Orthorhombic ScVB2 from first principles

The starting structure is that of TiB (Pnma), with Ti replaced by equal parts of Sc and V in one ordered arrangement.

Structure relaxed by PBEsol in the program GPAW. Relaxed separately: the machine-learned potential PET-OMAD-S.

Computing times, on virtual CPUs of a shared server
Method | k-points | One run
PBEsol (GPAW) | 13×6×9 | 3.7 min on 4 CPUs
PET-OMAD-S | n/a | under 1 s on 1 CPU
One run is the wall time to compute the 8-atom cell from scratch, at fixed geometry with those k-points, plus any analysis of its bands, orbitals and charges, which differs between methods.

The density of states is a broadened average over interpolated bands, and can be 20% or more from the value at the Fermi level itself.

The crystal is orthorhombic (Pmn21). Its primitive cell in extended XYZ format, in Å:
8
Lattice="3.0552 0 0 0 6.2314 0 0 0 4.5043" pbc="T T T"
B 0 1.239 4.081
B 1.528 1.597 0.461
B 1.528 4.993 1.828
B 0 4.634 2.713
Sc 1.528 2.614 2.762
Sc 0 3.617 0.51
V 0 0.385 1.706
V 1.528 5.847 3.958

Property | PBEsol | PET-OMAD-S
Formation energy (eV/atom) | −0.609 | −0.641
Volume per atom (Å³) | 10.72 | 10.62
Bulk modulus (GPa) | n/a | 176
Density of states at E_F (states/eV per atom) | 0.66 | n/a

It has no band gap in PBEsol, and the states at the Fermi level are mainly V d and Sc d.

At 0 K, PET-OMAD-S finds no imaginary vibration in a supercell of 32 atoms.